NaBaAgSnTe2S2 (C2)

NaBaAgSnTe2S2 was modelled from NaBaAgSnS4 (I-4) by replacing 50% of the S by Te in an ordered pattern.

How was it computed?
The geometry is from r2SCAN (our DFT code, 500 eV cutoff) under symmetry constraints. Single-point runs followed with the hybrid HSE06 (our DFT code). Values from PBEsol (our DFT code) follow a separate relaxation.

Computing times, on virtual CPUs of a shared AMD EPYC server
Method | k-points | One run
r2SCAN (our DFT code) | 5×5×5 | 1.9 min on 1 CPU
PBEsol (our DFT code) | 5×5×5 | 67 s on 1 CPU
SCAN (GPAW) | 5×5×5 | not given
TASK (VASP) | 5×5×5 | not given
HISS (our DFT code) | 3×3×3 | 71 s on 1 CPU
HSE06 (our DFT code) | 3×3×3 | 67 s on 1 CPU
One run is the wall time to compute the 8-atom cell from scratch, at fixed geometry with those k-points, plus any analysis of its bands, orbitals and charges, which differs between methods.

An atom moved by 1.0 Å as the cell relaxed, so its bonds may not be those that it was built with. A machine-learned potential finds that this structure, once disturbed, distorts and gains at least 8 meV per atom. Spin-orbit coupling is left out of the properties listed below, though the crystal holds Te. The formation energy's elemental references include the S8 molecule.

Where are the atoms?
data_NaBaAgSnTe2S2
_symmetry_space_group_name_H-M 'C2'
_symmetry_Int_Tables_number 5
_cell_length_a 10.042
_cell_length_b 8.504
_cell_length_c 7.418
_cell_angle_alpha 90
_cell_angle_beta 130.51
_cell_angle_gamma 90
loop_
_atom_site_label
_atom_site_fract_x
_atom_site_fract_y
_atom_site_fract_z
Na1 0 0.1112 0
S1 0.1948 0.0623 0.4966
Te1 0.2935 0.9016 0.0934
Ag1 0 0.4942 0
Sn1 0 0.2222 0.5
Ba1 0 0.7447 0.5

What is known of its stability?
At 0 K, r2SCAN finds it unstable, with imaginary vibration at the zone centre (down to 40i cm⁻¹).

What does the calculation predict?
Method | Band gap (eV) | Formation energy (eV/atom) | Volume per atom (Å³) | Harmonic-mean electron mass (m_e)
r2SCAN | 1.63 | −1.004 | 30.10 | 0.571
HSE06 | 2.20 | n/a | n/a | n/a
PBEsol | 1.02 | −0.824 | 28.54 | 0.541

In r2SCAN the gap is direct; the valence edge is mainly S p and Te p.